Computed properties of Sc2Bi2Sb2Te9 (Cm)

The starting structure is that of Bi2Te3 (R-3m), with 1/3 of the Bi replaced by Sb and 1/3 of the Bi replaced by Sc in one ordered arrangement.

How was it computed?
We optimised the atoms and lattice with plane-wave r2SCAN+D3(BJ) in VASP, keeping the symmetry. We then ran the hybrid HSE06+D3(BJ) (VASP) on the result.

Computing times, on virtual CPUs of a shared Intel Xeon server
Method | k-points | One run
r2SCAN+D3(BJ) (VASP) | 6×6×6 | not given
r2SCAN+D3(BJ) (GPAW) | 6×6×6 | 2.2 h on 8 CPUs
HSE06+D3(BJ) (VASP) | 3×3×3 | not given
One run is the wall time to compute the 15-atom cell from scratch, at fixed geometry with those k-points, plus any analysis of its bands, orbitals and charges, which differs between methods.

Spin-orbit coupling is left out of the properties listed below, though the crystal holds Bi, Sb and Te.

Where are the atoms?
The crystal is monoclinic (Cm). Its primitive cell in extended XYZ format, in Å:
15
Lattice="0 -4.2361 0 -10.5332 2.118 0.0204 -1.2934 2.118 -11.0568" pbc="T T T"
Sc -2.085 0 -2.174
Sc -9.746 0 -8.848
Sb -8.564 0 -1.421
Sb -2.759 -2.118 -5.838
Te -7.065 -2.118 -2.843
Te -10.503 -2.118 -0.009
Te -3.678 -2.118 -0.957
Te -7.675 0 -6.744
Te -0.538 -2.118 -3.573
Te -4.109 0 -4.361
Te -8.192 2.118 -10.146
Te -11.312 2.118 -7.454
Te -4.76 2.118 -8.064
Bi -9.086 2.118 -5.188
Bi -3.247 0 -9.613

What is known of its stability?
At 0 K, the machine-learned potential PET-MAD-S 1.6+D3(BJ) finds no imaginary vibration in a supercell of 60 atoms.

What does the calculation predict?
Property | Method and value
Band gap (eV) | r2SCAN+D3(BJ) gives 0.74, HSE06+D3(BJ) gives 0.99
Formation energy (eV/atom) | r2SCAN+D3(BJ) gives −0.605
Volume per atom (Å³) | r2SCAN+D3(BJ) gives 32.90
Harmonic-mean electron mass (m_e) | r2SCAN+D3(BJ) gives 1.017

In r2SCAN+D3(BJ) the gap is indirect; the valence edge is mainly Te p.